Relaxed structures: CoSi2

The outermost plane of Si on both faces of a (111) film of CoSi2 was replaced by Ti, Cu or Ta. The film has 9 atoms in its cell. They relaxed, at the in-plane lattice that an earlier step gave it.

A (111) film of CoSi2, about 9 Å thick, relaxed in PBEsol (VASP):
9
Lattice="3.7538 0 0 -1.8769 3.2509 0 0 0 20.6685" pbc="T T F"
Si 0 0 6.53
Co 1.877 1.084 7.211
Si 0 2.167 8.029
Si 1.877 1.084 9.508
Co 0 2.167 10.334
Si 0 0 11.161
Si 0 2.167 12.639
Co 0 0 13.457
Si 1.877 1.084 14.138

A (111) film of CoSi2, about 9 Å thick, with Ti for the outermost Si, relaxed in PBEsol (VASP):
9
Lattice="3.7538 0 0 -1.8769 3.2509 0 0 0 20.5993" pbc="T T F"
Ti 0 0 6.348
Co 1.877 1.084 7.284
Si 0 2.167 7.953
Si 1.877 1.084 9.553
Co 0 2.167 10.3
Si 0 0 11.046
Si 0 2.167 12.646
Co 0 0 13.316
Ti 1.877 1.084 14.251

A (111) film of CoSi2, about 9 Å thick, with Cu for the outermost Si, relaxed in PBEsol (VASP):
9
Lattice="3.7538 0 0 -1.8769 3.2509 0 0 0 20.5993" pbc="T T F"
Cu 0 0 6.531
Co 1.877 1.084 7.357
Si 0 2.167 7.945
Si 1.877 1.084 9.566
Co 0 2.167 10.3
Si 0 0 11.034
Si 0 2.167 12.654
Co 0 0 13.243
Cu 1.877 1.084 14.068

A (111) film of CoSi2, about 9 Å thick, with Ta for the outermost Si, relaxed in PBEsol (VASP):
9
Lattice="3.7538 0 0 -1.8769 3.2509 0 0 0 20.5993" pbc="T T F"
Ta 0 0 6.268
Co 1.877 1.084 7.228
Si 0 2.167 7.983
Si 1.877 1.084 9.534
Co 0 2.167 10.3
Si 0 0 11.065
Si 0 2.167 12.616
Co 0 0 13.371
Ta 1.877 1.084 14.332
